Crystal record: Sc6SbSe5 (C2/m)

The starting structure is a calculated one from the Alexandria database (agm006122611).

Structure relaxed by r2SCAN in our DFT code. Also run on that structure: the hybrid HSE06 (our DFT code). Relaxed separately: PBEsol (our DFT code) and the machine-learned potential PET-OMat-S.

Computing times, on virtual CPUs of a shared AMD EPYC server
Method | k-points | One run
r2SCAN (our DFT code) | 6×6×5 | 2.3 min on 1 CPU
r2SCAN (VASP) | 6×6×5 | not given
PBEsol (our DFT code) | 6×6×5 | 96 s on 1 CPU
HSE06 (our DFT code) | 6×6×5 | 85 s on 8 CPUs
HSE12s (our DFT code) | 6×6×5 | 1.9 min on 8 CPUs
PET-OMat-S | n/a | under 1 s on 1 CPU
One run is the wall time to compute the 12-atom cell from scratch, at fixed geometry with those k-points, plus any analysis of its bands, orbitals and charges, which differs between methods.

HSE06 tends to make a metal's bands too wide and its moments too large, so a GGA is often nearer to measurement. The density of states is a broadened average over interpolated bands, and can be 20% or more from the value at the Fermi level itself.

The crystal is monoclinic (C2/m). Its primitive cell in fractional coordinates:
a, b, c = 6.778, 6.778, 6.783 Å; α, β, γ = 99.61°, 99.61°, 119.98°
Sc 0.2574 0.2574 0.7426
Sc 0.7426 0.7426 0.2574
Sc 0.9117 0.5707 0.7395
Sc 0.0883 0.4293 0.2605
Sc 0.4293 0.0883 0.2605
Sc 0.5707 0.9117 0.7395
Se 0.5 0.5 0.5
Se 0.6676 0.3324 0
Se 0.3324 0.6676 0
Se 0.8365 0.1635 0.5
Se 0.1635 0.8365 0.5
Sb 0 0 0

At 0 K, PBEsol finds no imaginary vibration at the zone centre.

Property | r2SCAN | HSE06 | PBEsol | PET-OMat-S
Formation energy (eV/atom) | −1.700 | n/a | −1.558 | −1.467
Volume per atom (Å³) | 21.20 | n/a | 20.43 | 21.41
Bulk modulus (GPa) | n/a | n/a | 86 | 76
Density of states within 0.4 eV of E_F (states/eV per atom) | 0.57 | 0.45 | 0.55 | n/a
Shear modulus (GPa) | n/a | n/a | 44 | 36
Debye temperature from elasticity (K) | n/a | n/a | 349 | 319
Highest phonon at Γ (cm⁻¹) | n/a | n/a | 271 | 251

It has no band gap in r2SCAN, and the states at the Fermi level are mainly Sc d. It has none in HSE06 or HSE12s either.